Relaxed structures: K2ZrTaO6

One point defect at a time was put into K2ZrTaO6: Zr vacancy; Zr interstitial. The perfect cell has 40 atoms. Its lattice was held, and the atoms relaxed.

A neutral Zr vacancy in K2ZrTaO6 (Fm-3m), 40-atom cell, relaxed in r2SCAN:
{"group": "Pm-3m", "cell": {"a": 8.174}, "sites": [["K", "8g", 0.2382, 0.2382, 0.2382], ["O", "6e", 0, 0, 0.266], ["O", "6f", 0.2571, 0.5, 0.5], ["O", "12h", 0, 0.2446, 0.5], ["Ta", "1b", 0.5, 0.5, 0.5], ["Ta", "3d", 0, 0, 0.5], ["Zr", "3c", 0, 0.5, 0.5]]}

A neutral Zr vacancy in K2ZrTaO6 (Fm-3m), 40-atom cell, relaxed in PBEsol:
{"group": "Pm-3m", "cell": {"a": 8.153}, "sites": [["K", "8g", 0.2379, 0.2379, 0.2379], ["O", "6e", 0, 0, 0.2653], ["O", "6f", 0.2567, 0.5, 0.5], ["O", "12h", 0, 0.2449, 0.5], ["Ta", "1b", 0.5, 0.5, 0.5], ["Ta", "3d", 0, 0, 0.5], ["Zr", "3c", 0, 0.5, 0.5]]}

A neutral Zr interstitial in K2ZrTaO6 (Fm-3m), 40-atom cell, relaxed in r2SCAN:
41
Lattice="0 0 8.174 8.174 0 0 0 8.174 0" pbc="T T T"
O 6.251 4.175 0.018
O 4.22 2.018 0.094
O 3.977 6.241 0.184
O 5.928 7.85 0.513
K 1.995 2.033 2.026
K 6.228 2.05 2.039
O 0.17 3.908 1.964
K 7.181 5.912 2.036
K 1.878 5.987 2.022
O 3.672 8.13 2.041
O 4.271 4.476 2.077
Zr 4.807 6.533 2.098
O 0.187 8.134 2.113
O 5.948 7.79 3.564
O 4.243 2.177 4.025
O 6.118 4.263 4.03
O 3.918 6.191 3.951
O 7.997 1.92 4.104
Zr 0.056 3.973 4.115
O 2.187 3.983 4.052
Ta 4.13 4.126 4.147
O 0.159 6.16 4.147
Ta 0.075 8.129 4.097
Zr 4.034 0.194 4.229
O 1.967 0.134 4.338
K 1.971 2.114 6.144
K 6.218 2.153 6.139
O 4.168 4.233 6.063
K 2.013 6.073 6.132
K 6.231 6.073 6.116
O 7.852 8.145 6.063
O 4.353 0.058 6.218
O 0.08 3.99 6.161
O 2.094 0.087 7.951
Ta 3.991 0.15 8.078
O 8.091 2.014 8.121
Ta 0.077 3.981 8.129
O 2.087 3.962 8.146
Zr 4.141 4.116 8.144
O 0.164 6.027 8.104
Zr 8.136 8.121 8.139

A neutral Zr interstitial in K2ZrTaO6 (Fm-3m), 40-atom cell, relaxed in PBEsol:
41
Lattice="0 0 8.1535 8.1535 0 0 0 8.1535 0" pbc="T T T"
O 6.236 4.163 0.013
O 4.213 2.022 0.103
O 3.963 6.23 0.182
O 5.913 7.824 0.524
K 1.983 2.024 2.02
K 6.215 2.043 2.034
O 0.172 3.895 1.963
K 7.16 5.885 2.029
K 1.874 5.969 2.018
O 3.651 8.118 2.038
O 4.274 4.479 2.071
Zr 4.799 6.531 2.091
O 0.183 8.105 2.1
O 5.938 7.767 3.548
O 3.907 6.184 3.943
O 4.233 2.173 4.011
O 2.181 3.972 4.036
O 6.111 4.248 4.026
O 7.971 1.913 4.09
Zr 0.063 3.962 4.102
Ta 4.127 4.126 4.134
O 0.155 6.134 4.133
Ta 0.061 8.104 4.086
Zr 4.016 0.196 4.216
O 1.96 0.13 4.329
O 7.819 8.117 6.049
K 1.965 2.108 6.129
K 6.207 2.151 6.122
O 0.091 3.975 6.142
O 4.16 4.237 6.052
K 2.001 6.056 6.116
K 6.221 6.051 6.099
O 4.348 0.065 6.2
O 2.081 0.087 7.928
Ta 3.979 0.152 8.06
O 8.067 2.002 8.101
Ta 0.083 3.968 8.108
O 2.088 3.95 8.13
Zr 4.139 4.115 8.127
O 0.162 6.01 8.085
Zr 8.11 8.097 8.124
